Orthorhombic Zr2NbB4 from first principles

Zr2NbB4 was derived from Ti2NbB4 (Immm) by replacing Ti by Zr.

Structure relaxed by r2SCAN in the program VASP. Relaxed separately: PBEsol (VASP), the machine-learned potential PET-MAD-S 1.6 and LDA (GPAW).

Computing times, on virtual CPUs of a shared AMD EPYC server
Method | k-points | One run
r2SCAN (VASP) | 12×12×12 | not given
PBEsol (VASP) | 12×12×12 | not given
LDA (GPAW) | 12×12×12 | 10 min on 8 CPUs
PET-MAD-S 1.6 | n/a | under 1 s on 1 CPU
One run is the wall time to compute the 7-atom cell from scratch, at fixed geometry with those k-points, plus any analysis of its bands, orbitals and charges, which differs between methods.

Optical values are for the mean permittivity over polarisations, from direct transitions, broadened by 0.1 eV or more, and lack excitons, local fields and phonons. They have a k-mesh of their own (18×18×18), which can leave them a few per cent off. Free electrons have Gaussian fillings of 0.2 eV here, and an assumed damping of 0.1 eV. In tests on known metals, the reflectance of orange or red light was typically 5 points off, but up to 30 in coloured ones such as copper and gold. In tests on known crystals, the index and extinction at 193 nm were typically 0.1 off, and at times 0.6. The density of states is a broadened average over interpolated bands, and can be 20% or more from the value at the Fermi level itself.

The crystal is orthorhombic (Immm). Its primitive cell in POSCAR format:
Zr2NbB4
1.0
-3.166 0 0
0 3.4493 0
1.583 -1.7247 -7.4146
B Zr Nb
4 2 1
Direct
0.6217 0.6217 0.2434
0.3783 0.3783 0.7566
0.0611 0.5611 0.1221
0.9389 0.4389 0.8779
0.8184 0.8184 0.6368
0.1816 0.1816 0.3632
0.5 0 0

At 0 K, PET-MAD-S 1.6 finds no imaginary vibration in a supercell of 28 atoms.

Property | r2SCAN | PBEsol | PET-MAD-S 1.6 | LDA
Formation energy (eV/atom) | −0.823 | −0.835 | −0.853 | −0.842
Volume per atom (Å³) | 11.57 | 11.32 | 11.51 | 11.03
Reflectance at 589 nm (%) | 52.5 | 52.9 | n/a | n/a
Refractive index at 589 nm | 3.38 | 3.39 | n/a | n/a
Extinction coefficient at 193 nm | 2.05 | 2.21 | n/a | n/a
Bulk modulus (GPa) | n/a | n/a | 183 | n/a
Density of states at E_F (states/eV per atom) | 0.37 | 0.39 | n/a | 0.37

It has no band gap in r2SCAN, and the states at the Fermi level are mainly Zr d and Nb d.